Tetragonal Ta5NbSi2 from first principles

Ta5NbSi2 was built from Nb3Si (Pm-3n) by replacing 83.3% of the Nb by Ta in an ordered pattern.

The DFT code relaxed the cell in r2SCAN, with the DFT code's soft PAW datasets, plane waves to 500 eV, Gaussian smearing of 0.1 eV. A copy was also relaxed with the hybrid HSE06, PBEsol and the machine-learned potential PET-MAD-S 1.6.

Computing times, on virtual CPUs of a shared AMD EPYC server
Method | k-points | One run
r2SCAN | 8×8×8 | 64 s on 1 CPU
PBEsol | 8×8×8 | 44 s on 1 CPU
r2SCAN+D3(BJ)-ATM+SOC | 8×8×8 | 79 s on 2 CPUs
HSE06 | 7×7×7 | 55 s on 6 CPUs
PET-MAD-S 1.6 | n/a | under 1 s on 1 CPU
PBEsol+DMFT (w2dynamics) | 8×8×8 | not given
One run is the wall time to compute the 8-atom cell from scratch, at fixed geometry with those k-points, plus any analysis of its bands, orbitals and charges, which differs between methods. DMFT's k-points and times are for primitive cells, which can have fewer atoms, and one run covers its bands and all the iterations of its loop.

HSE06 tends to make a metal's bands too wide and its moments too large, so a GGA is often nearer to measurement. The density of states is a broadened average over interpolated bands, and can be 20% or more from the value at the Fermi level itself.

The crystal is tetragonal, P-4m2 (No. 115), with a = 5.120 Å, c = 5.057 Å. Its sites are Si 2g (0, 1/2, 1/4); Ta 4j (0.248, 0, 0.251), 1c (1/2, 1/2, 1/2); Nb 1b (1/2, 1/2, 0).

Formation energy (eV/atom): r2SCAN gives −0.316, HSE06 gives −0.353, PBEsol gives −0.326, PET-MAD-S 1.6 gives −0.336
Volume per atom (Å³): r2SCAN gives 16.57, HSE06 gives 16.58, PBEsol gives 16.29, PET-MAD-S 1.6 gives 16.63
Bulk modulus (GPa): PBEsol gives 208, PET-MAD-S 1.6 gives 172
Density of states within 0.4 eV of E_F (states/eV per atom): r2SCAN gives 0.89, HSE06 gives 0.76, PBEsol gives 0.94

It has no band gap in r2SCAN, and the states at the Fermi level are mainly Ta d. It has none in HSE06 either. Dynamical mean-field theory (PBEsol+DMFT in w2dynamics; U = 3 eV and J = 0.48 eV on Nb d) describes the paramagnet at 600 K. Such results depend on U and J. The paramagnet is a Fermi liquid. It has a mass enhancement of 1.0 and no large unscreened d moment.

At 0 K, r2SCAN finds it unstable, with imaginary vibration at the zone centre (down to 51i cm⁻¹).